Trigonal MgY4ScIr2 from first principles

This crystal was derived from MgY4ScRu2 (R-3m; itself made from MgY2Ru by substitution) by replacing Ru by Ir.

Method
PBE: plane-wave DFT (VASP), gave the structure
PET-OMat-S: machine-learned potential, relaxed for itself

Computing times, on virtual CPUs of a shared server
Method | k-points | One run
PBE (VASP) | 8×8×8 | 3.6 min on 2 CPUs
PET-OMat-S | n/a | under 1 s on 1 CPU
One run is the wall time to compute the 8-atom cell from scratch, at fixed geometry with those k-points, plus any analysis of its bands, orbitals and charges, which differs between methods.

A machine-learned potential finds that this structure, once disturbed, distorts and gains at least 121 meV per atom. The density of states is a broadened average over interpolated bands, and can be 20% or more from the value at the Fermi level itself.

Structure
The crystal is trigonal (R-3m). Its primitive cell in POSCAR format:
MgY4ScIr2
1.0
2.5028 4.3349 0
-2.5028 4.3349 0
0 -2.8899 8.4013
Mg Sc Y Ir
1 1 4 2
Direct
0.5 0.5 0.5
0 0 0
0.6229 0.6229 0.8686
0.3771 0.3771 0.1314
0.1245 0.1245 0.3736
0.8755 0.8755 0.6264
0.258 0.258 0.774
0.742 0.742 0.226

Properties
Method | Formation energy (eV/atom) | Volume per atom (Å³) | Bulk modulus (GPa) | Density of states at E_F (states/eV per atom)
PBE | −0.358 | 22.79 | n/a | 0.81
PET-OMat-S | −0.351 | 22.69 | 76 | n/a

It has no band gap in PBE.

Stability
At 0 K, PET-OMat-S finds it unstable, with imaginary vibration at the zone centre (down to 43i cm⁻¹).